Relaxed structures: Nb2MnSe4

In Nb2MnSe4, the spins of the Mn atoms were started parallel, alternating in sign from one plane of Mn to the next, or absent. Indices refer to the conventional cell of the ordered crystal (C2/m). The atoms, the lattice and the sizes of the moments relaxed in each state.

Nb2MnSe4 (C2/m), spins alternating (001) planes, relaxed in PBEsol (GPAW):
{"group": "C2/m", "cell": {"a": 13.649, "b": 3.486, "c": 6.274, "beta": 116.7}, "sites": [["Mn", "2a", 0, 0, 0], ["Nb", "4i", 0.2451, 0.5, 0.6845], ["Se", "4i", 0.1003, 0, 0.4468], ["Se", "4i", 0.1378, 0.5, 0.9702]]}

Nb2MnSe4 (C2/m), spins alternating (010) planes, relaxed in PBEsol (GPAW):
{"group": "C2/m", "cell": {"a": 13.672, "b": 3.469, "c": 6.292, "beta": 116.56}, "sites": [["Mn", "2a", 0, 0, 0], ["Nb", "4i", 0.2454, 0.5, 0.6846], ["Se", "4i", 0.1004, 0, 0.4463], ["Se", "4i", 0.1379, 0.5, 0.9706]]}

Nb2MnSe4 (started in C2/m), spins alternating (110) planes, relaxed in PBEsol (GPAW):
{"group": "P-1", "cell": {"a": 3.443, "b": 6.287, "c": 7.034, "alpha": 65.05, "beta": 75.93, "gamma": 89.96}, "sites": [["Mn", "1a", 0, 0, 0], ["Nb", "2i", 0.2546, 0.3152, 0.4902], ["Se", "2i", 0.1026, 0.4462, 0.7992], ["Se", "2i", 0.3631, 0.0296, 0.2745]]}

Nb2MnSe4 (C2/m), no spin, relaxed in PBEsol (GPAW):
{"group": "C2/m", "cell": {"a": 13.14, "b": 3.374, "c": 6.205, "beta": 115.88}, "sites": [["Mn", "2a", 0, 0, 0], ["Nb", "4i", 0.2419, 0.5, 0.6838], ["Se", "4i", 0.093, 0, 0.4283], ["Se", "4i", 0.1293, 0.5, 0.9663]]}
